Crystal record: TaAl6 (I4/mmm)

The starting structure is that of Al (Im-3m), with 1/7 of the Al replaced by Ta in one ordered arrangement.

Method
Structure relaxed by r2SCAN in our DFT code. Relaxed separately: PBEsol (our DFT code) and the machine-learned potential MACE-MPA-0.

Computing times, on virtual CPUs of a shared AMD EPYC server
Method | k-points | One run
r2SCAN (our DFT code) | 13×13×13 | 61 s on 1 CPU
r2SCAN (VASP) | 13×13×13 | not given
PBEsol (our DFT code) | 13×13×13 | 39 s on 1 CPU
MS-B86bl (VASP) | 13×13×13 | not given
r2SCAN+SOC (our DFT code) | 13×13×13 | 85 s on 2 CPUs
HSE06 (our DFT code) | 12×12×12 | 30 s on 16 CPUs
MACE-MPA-0 | n/a | under 1 s on 1 CPU
One run is the wall time to compute the 7-atom cell from scratch, at fixed geometry with those k-points, plus any analysis of its bands, orbitals and charges, which differs between methods.

The density of states is a broadened average over interpolated bands, and can be 20% or more from the value at the Fermi level itself.

Structure
{"space_group": "I4/mmm (No. 139)", "abc_angstrom": [2.813, 2.813, 28.583], "angles": [90, 90, 90], "sites": [["Al", "4e", 0, 0, 0.2849], ["Al", "4e", 0, 0, 0.1445], ["Al", "4e", 0, 0, 0.4279], ["Ta", "2a", 0, 0, 0]]}

Stability
At 0 K, PBEsol finds no imaginary vibration at the zone centre, though MACE-MPA-0 finds it unstable, with imaginary vibration in a supercell of 28 atoms (down to 25i cm⁻¹).

Properties
Formation energy (eV/atom): r2SCAN gives −0.077, PBEsol gives −0.066, MACE-MPA-0 gives −0.049
Volume per atom (Å³): r2SCAN gives 16.15, PBEsol gives 16.22, MACE-MPA-0 gives 16.55
Bulk modulus (GPa): PBEsol gives 102, MACE-MPA-0 gives 105
Density of states at E_F (states/eV per atom): r2SCAN gives 0.33, PBEsol gives 0.36
Highest phonon at Γ (cm⁻¹): PBEsol gives 327, MACE-MPA-0 gives 267

It has no band gap in r2SCAN, and the states at the Fermi level are mainly Al p and Ta d. It has none in HSE06 either. The force field EAM disagrees on the bulk modulus, giving 59 GPa.